Relaxed structures: MgPbSSe

In MgPbSSe, a fraction x of the Mg atoms was replaced by Hg. Every composition used one cell of 8 atoms with 2 of these sites, and the atoms and the lattice relaxed.

MgPbSSe (P2/m), relaxed in PBEsol (VASP):
{"group": "P2/m", "cell": {"a": 6.911, "b": 3.991, "c": 7.044, "beta": 109.06}, "sites": [["Mg", "1f", 0, 0.5, 0.5], ["Mg", "1g", 0.5, 0, 0.5], ["Pb", "1a", 0, 0, 0], ["Pb", "1e", 0.5, 0.5, 0], ["S", "2m", 0.2381, 0, 0.7159], ["Se", "2n", 0.2616, 0.5, 0.2869]]}

MgPbSSe (P2/m), relaxed in HSE06 (VASP):
{"group": "P2/m", "cell": {"a": 6.951, "b": 4.011, "c": 7.095, "beta": 109.04}, "sites": [["Mg", "1f", 0, 0.5, 0.5], ["Mg", "1g", 0.5, 0, 0.5], ["Pb", "1a", 0, 0, 0], ["Pb", "1e", 0.5, 0.5, 0], ["S", "2m", 0.2379, 0, 0.716], ["Se", "2n", 0.2618, 0.5, 0.2875]]}

MgHgPb2S2Se2 (P2/m), unstable to distortion according to a learned potential, relaxed in r2SCAN (VASP):
{"group": "P2/m", "cell": {"a": 7.006, "b": 4.175, "c": 7.02, "beta": 106.42}, "sites": [["Hg", "1f", 0, 0.5, 0.5], ["Mg", "1g", 0.5, 0, 0.5], ["Pb", "1a", 0, 0, 0], ["Pb", "1e", 0.5, 0.5, 0], ["S", "2m", 0.2691, 0, 0.7376], ["Se", "2n", 0.2575, 0.5, 0.2871]]}

MgHgPb2S2Se2 (P2/m), unstable to distortion according to a learned potential, relaxed in HSE06 (VASP):
{"group": "P2/m", "cell": {"a": 6.989, "b": 4.179, "c": 6.998, "beta": 106.21}, "sites": [["Hg", "1e", 0.5, 0.5, 0], ["Mg", "1g", 0.5, 0, 0.5], ["Pb", "1a", 0, 0, 0], ["Pb", "1f", 0, 0.5, 0.5], ["S", "2m", 0.2611, 0, 0.7295], ["Se", "2n", 0.2873, 0.5, 0.2559]]}

HgPbSSe (P2/m), unstable to distortion according to a learned potential, relaxed in PBEsol (VASP):
{"group": "P2/m", "cell": {"a": 7.703, "b": 4.475, "c": 8.073, "beta": 103.33}, "sites": [["Hg", "1e", 0.5, 0.5, 0], ["Hg", "1g", 0.5, 0, 0.5], ["Pb", "1a", 0, 0, 0], ["Pb", "1f", 0, 0.5, 0.5], ["S", "2m", 0.1957, 0, 0.3727], ["Se", "2n", 0.1866, 0.5, 0.8634]]}

HgPbSSe (P2/m), unstable to distortion according to a learned potential, relaxed in HSE06 (VASP):
{"group": "P2/m", "cell": {"a": 8.004, "b": 4.62, "c": 8.127, "beta": 108.07}, "sites": [["Hg", "1e", 0.5, 0.5, 0], ["Hg", "1g", 0.5, 0, 0.5], ["Pb", "1a", 0, 0, 0], ["Pb", "1f", 0, 0.5, 0.5], ["S", "2m", 0.1937, 0, 0.3914], ["Se", "2n", 0.1834, 0.5, 0.8857]]}
